Relaxed structures: CoNiSi4

In CoNiSi4, one Si atom in 16 (10-fold site) was replaced by Cu, Ge or Sn. All runs used one cell of 24 atoms, in which the atoms and the lattice relaxed.

CoNiSi4 (R-3m), relaxed in PBE (VASP):
{"group": "R-3m", "cell": {"a": 3.803, "c": 18.669}, "sites": [["Co", "3b", 0, 0, 0.5], ["Ni", "3a", 0, 0, 0], ["Si", "6c", 0, 0, 0.1269], ["Si", "6c", 0, 0, 0.3771]]}

Cu substituting for Si (10-fold site) in CoNiSi4 (R-3m), 1 in 16, relaxed in PBE (VASP):
{"group": "R3m", "cell": {"a": 7.615, "c": 18.732}, "sites": [["Co", "3a", 0, 0, 0.5006], ["Co", "9b", 0.1717, 0.3433, 0.8316], ["Cu", "3a", 0, 0, 0.8757], ["Ni", "3a", 0, 0, 0.004], ["Ni", "9b", 0.0008, 0.5004, 0.9999], ["Si", "3a", 0, 0, 0.1268], ["Si", "3a", 0, 0, 0.3776], ["Si", "3a", 0, 0, 0.623], ["Si", "9b", 0.001, 0.5005, 0.3763], ["Si", "9b", 0.0043, 0.5022, 0.6218], ["Si", "9b", 0.1672, 0.3344, 0.2069], ["Si", "9b", 0.1683, 0.3366, 0.4609]]}

Ge substituting for Si (10-fold site) in CoNiSi4 (R-3m), 1 in 16, relaxed in PBE (VASP):
{"group": "R3m", "cell": {"a": 7.637, "c": 18.753}, "sites": [["Co", "3a", 0, 0, 0.4998], ["Co", "9b", 0.0045, 0.5023, 0.5006], ["Ge", "3a", 0, 0, 0.1262], ["Ni", "3a", 0, 0, 0.9982], ["Ni", "9b", 0.0006, 0.5003, 0.0001], ["Si", "3a", 0, 0, 0.3771], ["Si", "3a", 0, 0, 0.6229], ["Si", "3a", 0, 0, 0.8731], ["Si", "9b", 0, 0.5, 0.6229], ["Si", "9b", 0.0031, 0.5015, 0.3765], ["Si", "9b", 0.1667, 0.3334, 0.4603], ["Si", "9b", 0.168, 0.3361, 0.2073]]}

Sn substituting for Si (10-fold site) in CoNiSi4 (R-3m), 1 in 16, relaxed in PBE (VASP):
{"group": "R3m", "cell": {"a": 7.706, "c": 18.891}, "sites": [["Co", "3a", 0, 0, 0.4998], ["Co", "9b", 0.0131, 0.5066, 0.5015], ["Ni", "3a", 0, 0, 0.9946], ["Ni", "9b", 0.0014, 0.5007, 0.0001], ["Si", "3a", 0, 0, 0.3773], ["Si", "3a", 0, 0, 0.623], ["Si", "3a", 0, 0, 0.873], ["Si", "9b", 0.0002, 0.5001, 0.6228], ["Si", "9b", 0.0088, 0.5044, 0.3755], ["Si", "9b", 0.1667, 0.3333, 0.4606], ["Si", "9b", 0.1702, 0.3403, 0.2084], ["Sn", "3a", 0, 0, 0.1252]]}
